Crystal record: Cu2PbTiO4 (I-4m2)

Cu2PbTiO4 was derived from Li2PbHfO4 (I-4m2; itself made from LiScO2 by substitution) by replacing Hf by Ti, then replacing Li by Cu.

Method
VASP relaxed the cell in PBE, with PBE PAW potentials (O, Ti_sv, Cu, Pb_d), a 520 eV cutoff, Gaussian smearing of 0.1 eV. A copy was also relaxed with the machine-learned potential MACE-MPA-0.

Computing times, on virtual CPUs of a shared server
Method | k-points | One run
PBE (VASP) | 9×9×9 | 2.3 min on 2 CPUs
MACE-MPA-0 | n/a | under 1 s on 1 CPU
One run is the wall time to compute the 8-atom cell from scratch, at fixed geometry with those k-points, plus any analysis of its bands, orbitals and charges, which differs between methods.

A machine-learned potential finds that this structure, once disturbed, distorts and gains at least 197 meV per atom. The density of states is a broadened average over interpolated bands, and can be 20% or more from the value at the Fermi level itself. The orbitals' densities at the program's own Fermi level add up to more than the PBE density of states. Two such values in three are over 10% too low, and some by half.

Structure
The crystal is tetragonal (I-4m2). Its primitive cell in extended XYZ format, in Å:
8
Lattice="0 -4.1429 0 -4.1429 0 0 2.0715 -2.0715 -6.1726" pbc="T T T"
Cu 0 0 0
Cu -2.071 -4.143 -3.086
O -2.071 -2.071 -3.04
O 0 -2.071 -5.053
O 0 -4.143 -3.133
O 0 -2.071 -1.12
Ti 0 -2.071 -3.086
Pb -2.071 -2.071 0

Properties
Property | Method and value
Formation energy (eV/atom) | PBE gives −1.255, MACE-MPA-0 gives −1.383
Volume per atom (Å³) | PBE gives 13.24, MACE-MPA-0 gives 13.22
Density of states at E_F (states/eV per atom) | PBE gives 0.33

It has no band gap in PBE.

Stability
At 0 K, MACE-MPA-0 finds it unstable, with imaginary vibration at the zone centre (down to 168i cm⁻¹).